Relaxed structures: K2CdGeO4

In K2CdGeO4, one Ge atom in 4 was replaced by Ga, In or Pb. All runs used one cell of 32 atoms, in which the atoms and the lattice relaxed.

K2CdGeO4 (I-4), relaxed in r2SCAN+rVV10:
{"group": "I-4", "cell": {"a": 5.934, "c": 7.359}, "sites": [["Cd", "2b", 0, 0, 0.5], ["Ge", "2d", 0, 0.5, 0.75], ["K", "2a", 0, 0, 0], ["K", "2c", 0, 0.5, 0.25], ["O", "8g", 0.1488, 0.7045, 0.6239]]}

Ga substituting for Ge in K2CdGeO4 (I-4), 1 in 4, spin-polarized, relaxed in r2SCAN:
{"group": "I-4", "cell": {"a": 8.425, "c": 14.895}, "sites": [["Cd", "8g", 0.2476, 0.251, 0.1257], ["Ga", "2d", 0, 0.5, 0.75], ["Ge", "2a", 0, 0, 0], ["Ge", "2b", 0, 0, 0.5], ["Ge", "2c", 0, 0.5, 0.25], ["K", "4e", 0, 0, 0.2519], ["K", "4f", 0, 0.5, 0.0024], ["K", "8g", 0.2456, 0.7461, 0.628], ["O", "8g", 0.0263, 0.6742, 0.3141], ["O", "8g", 0.0264, 0.177, 0.0619], ["O", "8g", 0.0312, 0.1754, 0.5626], ["O", "8g", 0.0344, 0.6885, 0.8097]]}

Ga substituting for Ge in K2CdGeO4 (I-4), 1 in 4, spin-polarized, relaxed in PBEsol:
{"group": "I-4", "cell": {"a": 8.36, "c": 15.085}, "sites": [["Cd", "8g", 0.2475, 0.2499, 0.1259], ["Ga", "2d", 0, 0.5, 0.75], ["Ge", "2a", 0, 0, 0], ["Ge", "2b", 0, 0, 0.5], ["Ge", "2c", 0, 0.5, 0.25], ["K", "4e", 0, 0, 0.2524], ["K", "4f", 0, 0.5, 0.0037], ["K", "8g", 0.2452, 0.7454, 0.6279], ["O", "8g", 0.0257, 0.18, 0.0611], ["O", "8g", 0.026, 0.6766, 0.3137], ["O", "8g", 0.0312, 0.178, 0.562], ["O", "8g", 0.0338, 0.6912, 0.8089]]}

Ga substituting for Ge in K2CdGeO4 (I-4), 1 in 4, spin-polarized, relaxed in r2SCAN+rVV10:
{"group": "I-4", "cell": {"a": 8.428, "c": 14.546}, "sites": [["Cd", "8g", 0.2473, 0.2511, 0.1255], ["Ga", "2d", 0, 0.5, 0.75], ["Ge", "2a", 0, 0, 0], ["Ge", "2b", 0, 0, 0.5], ["Ge", "2c", 0, 0.5, 0.25], ["K", "4e", 0, 0, 0.2515], ["K", "4f", 0, 0.5, 0.0007], ["K", "8g", 0.2455, 0.7464, 0.6279], ["O", "8g", 0.0249, 0.1775, 0.0629], ["O", "8g", 0.0252, 0.6747, 0.3151], ["O", "8g", 0.0301, 0.1759, 0.5635], ["O", "8g", 0.0333, 0.6887, 0.8106]]}

In substituting for Ge in K2CdGeO4 (I-4), 1 in 4, spin-polarized, relaxed in r2SCAN:
{"group": "I-4", "cell": {"a": 8.476, "c": 15.047}, "sites": [["Cd", "8g", 0.2424, 0.2541, 0.1232], ["Ge", "2a", 0, 0, 0], ["Ge", "2b", 0, 0, 0.5], ["Ge", "2c", 0, 0.5, 0.25], ["In", "2d", 0, 0.5, 0.75], ["K", "4e", 0, 0, 0.2585], ["K", "4f", 0, 0.5, 0.0074], ["K", "8g", 0.2469, 0.2521, 0.874], ["O", "8g", 0.0245, 0.1795, 0.0586], ["O", "8g", 0.0249, 0.6715, 0.3152], ["O", "8g", 0.0336, 0.174, 0.5625], ["O", "8g", 0.0367, 0.711, 0.8101]]}

In substituting for Ge in K2CdGeO4 (I-4), 1 in 4, spin-polarized, relaxed in PBEsol:
{"group": "I-4", "cell": {"a": 8.417, "c": 15.185}, "sites": [["Cd", "8g", 0.2425, 0.2533, 0.1242], ["Ge", "2a", 0, 0, 0], ["Ge", "2b", 0, 0, 0.5], ["Ge", "2c", 0, 0.5, 0.25], ["In", "2d", 0, 0.5, 0.75], ["K", "4e", 0, 0, 0.2593], ["K", "4f", 0, 0.5, 0.0071], ["K", "8g", 0.2463, 0.2519, 0.8754], ["O", "8g", 0.024, 0.6737, 0.315], ["O", "8g", 0.0249, 0.1824, 0.0576], ["O", "8g", 0.0337, 0.1764, 0.5622], ["O", "8g", 0.0348, 0.7125, 0.8108]]}

In substituting for Ge in K2CdGeO4 (I-4), 1 in 4, spin-polarized, relaxed in r2SCAN+rVV10:
{"group": "I-4", "cell": {"a": 8.477, "c": 14.686}, "sites": [["Cd", "8g", 0.2424, 0.2546, 0.1225], ["Ge", "2a", 0, 0, 0], ["Ge", "2b", 0, 0, 0.5], ["Ge", "2c", 0, 0.5, 0.25], ["In", "2d", 0, 0.5, 0.75], ["K", "4e", 0, 0, 0.2565], ["K", "4f", 0, 0.5, 0.0055], ["K", "8g", 0.2473, 0.7475, 0.627], ["O", "8g", 0.0225, 0.1798, 0.0597], ["O", "8g", 0.0241, 0.6722, 0.316], ["O", "8g", 0.032, 0.175, 0.5632], ["O", "8g", 0.0363, 0.711, 0.811]]}

Pb substituting for Ge in K2CdGeO4 (I-4), 1 in 4, relaxed in r2SCAN:
{"group": "I-4", "cell": {"a": 8.45, "c": 15.357}, "sites": [["Cd", "8g", 0.2403, 0.2559, 0.1214], ["Ge", "2a", 0, 0, 0], ["Ge", "2b", 0, 0, 0.5], ["Ge", "2c", 0, 0.5, 0.25], ["K", "4e", 0, 0, 0.2524], ["K", "4f", 0, 0.5, 0.5014], ["K", "8g", 0.2441, 0.2517, 0.3804], ["O", "8g", 0.0245, 0.18, 0.0575], ["O", "8g", 0.0274, 0.6736, 0.3124], ["O", "8g", 0.0288, 0.7067, 0.8196], ["O", "8g", 0.035, 0.1744, 0.5612], ["Pb", "2d", 0, 0.5, 0.75]]}

Pb substituting for Ge in K2CdGeO4 (I-4), 1 in 4, relaxed in PBEsol:
{"group": "I-4", "cell": {"a": 8.344, "c": 15.768}, "sites": [["Cd", "8g", 0.2397, 0.2569, 0.1217], ["Ge", "2a", 0, 0, 0], ["Ge", "2b", 0, 0, 0.5], ["Ge", "2c", 0, 0.5, 0.25], ["K", "4e", 0, 0, 0.2525], ["K", "4f", 0, 0.5, 0.5092], ["K", "8g", 0.2421, 0.2538, 0.382], ["O", "8g", 0.0256, 0.1842, 0.0552], ["O", "8g", 0.0271, 0.7073, 0.8207], ["O", "8g", 0.0273, 0.6782, 0.31], ["O", "8g", 0.0349, 0.1774, 0.5601], ["Pb", "2d", 0, 0.5, 0.75]]}

Pb substituting for Ge in K2CdGeO4 (I-4), 1 in 4, relaxed in r2SCAN+rVV10:
{"group": "I-4", "cell": {"a": 8.471, "c": 14.892}, "sites": [["Cd", "8g", 0.2409, 0.2555, 0.121], ["Ge", "2a", 0, 0, 0], ["Ge", "2b", 0, 0, 0.5], ["Ge", "2c", 0, 0.5, 0.25], ["K", "4e", 0, 0, 0.2522], ["K", "4f", 0, 0.5, 0.0018], ["K", "8g", 0.2452, 0.2505, 0.3788], ["O", "8g", 0.0225, 0.1798, 0.0591], ["O", "8g", 0.0262, 0.6733, 0.3141], ["O", "8g", 0.0288, 0.7081, 0.8194], ["O", "8g", 0.0331, 0.1748, 0.5625], ["Pb", "2d", 0, 0.5, 0.75]]}
